Relaxed structures: HgZnSeTe

A uniaxial stress strained HgZnSeTe along [11-20]. Positive strain is tensile. The atoms and the rest of the lattice relaxed, so that the only stress is the imposed one.

HgZnSeTe (R3m), -1% uniaxial strain along [11-20], relaxed in PBE:
{"group": "Cm", "cell": {"a": 7.655, "b": 4.357, "c": 7.616, "beta": 109.92}, "sites": [["Hg", "2a", 0.4967, 0.5, 0.9923], ["Se", "2a", 0.1196, 0.5, 0.8566], ["Te", "2a", 0.1303, 0, 0.3893], ["Zn", "2a", 0.0034, 0.5, 0.5117]]}

HgZnSeTe (R3m), +1% uniaxial strain along [11-20], relaxed in PBE:
{"group": "Cm", "cell": {"a": 7.59, "b": 4.445, "c": 7.554, "beta": 109.21}, "sites": [["Hg", "2a", 0.0022, 0, 0.0088], ["Se", "2a", 0.3815, 0, 0.1425], ["Te", "2a", 0.3705, 0.5, 0.6098], ["Zn", "2a", 0.4958, 0, 0.4889]]}

HgZnSeTe (R3m), +2% uniaxial strain along [11-20], relaxed in PBE:
{"group": "Cm", "cell": {"a": 7.558, "b": 4.489, "c": 7.522, "beta": 108.85}, "sites": [["Hg", "2a", 0.0017, 0, 0.0094], ["Se", "2a", 0.3819, 0, 0.1421], ["Te", "2a", 0.3708, 0.5, 0.6094], ["Zn", "2a", 0.4955, 0, 0.4891]]}

HgZnSeTe (R3m), +2% uniaxial strain along [11-20], other dimensions held, relaxed in PBE:
{"group": "Cm", "cell": {"a": 7.623, "b": 4.489, "c": 7.585, "beta": 109.57}, "sites": [["Hg", "2a", 0.0015, 0, 0.0094], ["Se", "2a", 0.3816, 0, 0.1421], ["Te", "2a", 0.3712, 0.5, 0.6095], ["Zn", "2a", 0.4958, 0, 0.4889]]}
